Computed properties of AlB5P6 (Pm)

AlB5P6 was modelled from AlB5N6 (Pm; itself made from BN by substitution) by replacing N by P.

How was it computed?
We optimised the atoms and lattice with plane-wave rev-vdW-DF2 in VASP, keeping the symmetry. We then ran the hybrid HSEsol (VASP), r2SCAN+rVV10 (VASP) and LDA (Quantum ESPRESSO) on the result.

Computing times, on virtual CPUs of a shared server
Method | k-points | One run
rev-vdW-DF2 (VASP) | 3×8×3 | not given
LDA (Quantum ESPRESSO) | 3×8×3 | 3.6 min on 1 CPU
r2SCAN+rVV10 (VASP) | 3×8×3 | not given
HSEsol (VASP) | 2×4×2 | not given
One run is the wall time to compute the 12-atom cell from scratch, at fixed geometry with those k-points, plus any analysis of its bands, orbitals and charges, which differs between methods.

The cell's proportions changed by 46% as it relaxed. The HSEsol k-mesh misses a band edge, which was reached by a step of 0.12 eV along the rev-vdW-DF2 bands. The formation energy's elemental references include orthorhombic P.

Where are the atoms?
The crystal is monoclinic (Pm). Its primitive cell in extended XYZ format, in Å:
12
Lattice="8.0374 0 1.5855 0 3.3028 0 -1.0776 0 5.695" pbc="T T T"
B -0.795 0 5.473
B -0.372 1.651 2.521
B 5.197 0 2.668
B 2.009 0 3.959
B 2.659 1.651 1.207
P 5.288 0 6.817
P 5.749 1.651 3.609
P 3.182 0 2.256
P 2.361 1.651 5.045
P 0.062 0 3.598
P 0.731 1.651 0.844
Al 4.589 1.651 5.51

Al has 4 P at 2.22 to 2.28 Å; B has 4 P at 1.94 to 2.07 Å.

What does the calculation predict?
Property | Method and value
Band gap (eV) | rev-vdW-DF2 gives 0.46, HSEsol gives 1.11, r2SCAN+rVV10 gives 0.62, LDA gives 0.35
Formation energy (eV/atom) | rev-vdW-DF2 gives −0.311
Volume per atom (Å³) | rev-vdW-DF2 gives 13.07
Harmonic-mean hole mass (m_e) | rev-vdW-DF2 gives 0.35

In rev-vdW-DF2 the gap is indirect; the valence edge is mainly P p.